Monoclinic Fe5Co2Pt2Ni from first principles

The starting structure is that of CoFe (Pm-3m), with 2/5 of the Co replaced by Pt and 1/5 of the Co replaced by Ni in one ordered arrangement.

How was it computed?
Structure relaxed by PBEsol in the program VASP. Also run on that structure: r2SCAN (VASP). Relaxed separately: the machine-learned potential MACE-MPA-0.

Computing times, on virtual CPUs of a shared server
Method | k-points | One run
PBEsol (VASP) | 4×11×5 | 2 min on 8 CPUs
r2SCAN (VASP) | 4×11×5 | 6.8 min on 6 CPUs
MACE-MPA-0 | n/a | under 1 s on 1 CPU
One run is the wall time to compute the 10-atom cell from scratch, at fixed geometry with those k-points, plus any analysis of its bands, orbitals and charges, which differs between methods.

The spins were started parallel, and another order may lie lower.

What does the calculation predict?
Formation energy (eV/atom): PBEsol gives −0.057, MACE-MPA-0 gives −0.075
Spin moment per atom (μB): PBEsol gives 1.80, r2SCAN gives 1.97
Volume per atom (Å³): PBEsol gives 11.96, MACE-MPA-0 gives 12.68
Bulk modulus (GPa): MACE-MPA-0 gives 186

It has no band gap in PBEsol, and the states at the Fermi level are mainly Fe d and Co d. In Quantum ESPRESSO, PBEsol gives a formation energy of 0.019 eV/atom and a spin moment per atom of 1.45 μB.

What is known of its stability?
At 0 K, MACE-MPA-0 finds no imaginary vibration in a supercell of 80 atoms.

Where are the atoms?
The crystal is monoclinic (P2/m). Its primitive cell in POSCAR format:
Fe5Co2Pt2Ni
1.0
7.2529 0 0.6451
0 2.6573 0
0.6485 0 6.2621
Fe Co Ni Pt
5 2 1 2
Direct
0.6151 0 0.7957
0.3849 0 0.2043
0.192 0 0.5647
0 0 0
0.808 0 0.4353
0.0877 0.5 0.2883
0.9123 0.5 0.7117
0.5 0.5 0.5
0.3 0.5 0.8779
0.7 0.5 0.1221